Hf6NbVN8 (P2/m)

This crystal was built from Hf3VN4 (R-3m; itself made from HfN by substitution) by replacing 50% of the V by Nb in an ordered pattern.

Structure relaxed by PBEsol in the program VASP. Relaxed separately: the machine-learned potential MACE-MPA-0 and r2SCAN (VASP).

Computing times, on virtual CPUs of a shared server
Method | k-points | One run
PBEsol (VASP) | 10×6×3 | 5.5 min on 12 CPUs
r2SCAN (VASP) | 10×6×3 | 9.7 min on 16 CPUs
MACE-MPA-0 | n/a | under 1 s on 1 CPU
One run is the wall time to compute the 16-atom cell from scratch, at fixed geometry with those k-points, plus any analysis of its bands, orbitals and charges, which differs between methods.

The density of states is a broadened average over interpolated bands, and can be 20% or more from the value at the Fermi level itself. The spins were started parallel, and another order may lie lower.

The crystal is monoclinic (P2/m). Its primitive cell in fractional coordinates:
a, b, c = 3.144, 5.448, 10.335 Å; α, β, γ = 100.15°, 90°, 90°
N 0.5 0.8672 0.1203
N 0 0.378 0.1175
N 0 0.123 0.3701
N 0.5 0.6237 0.3704
N 0 0.877 0.6299
N 0.5 0.3763 0.6296
N 0.5 0.1328 0.8797
N 0 0.622 0.8825
Nb 0 0 0
V 0.5 0.5 0
Hf 0 0.7449 0.241
Hf 0.5 0.2492 0.2424
Hf 0.5 0 0.5
Hf 0 0.5 0.5
Hf 0 0.2551 0.759
Hf 0.5 0.7508 0.7576

Property | PBEsol | MACE-MPA-0 | r2SCAN
Formation energy (eV/atom) | −1.773 | −1.614 | n/a
Spin moment per atom (μB) | 0.02 | n/a | 0.07
Volume per atom (Å³) | 10.89 | 11.27 | n/a
Bulk modulus (GPa) | n/a | 262 | n/a
Density of states within 0.4 eV of E_F (states/eV per atom) | 0.37 | n/a | 0.30

It has no band gap in PBEsol, and the states at the Fermi level are mainly Hf d and V d.

At 0 K, MACE-MPA-0 finds it unstable, with imaginary vibration at the zone centre (down to 49i cm⁻¹). Its PBEsol energy of mixing from Hf3VN4 and Hf3NbN4 in the R-3m structure is +4 meV/atom.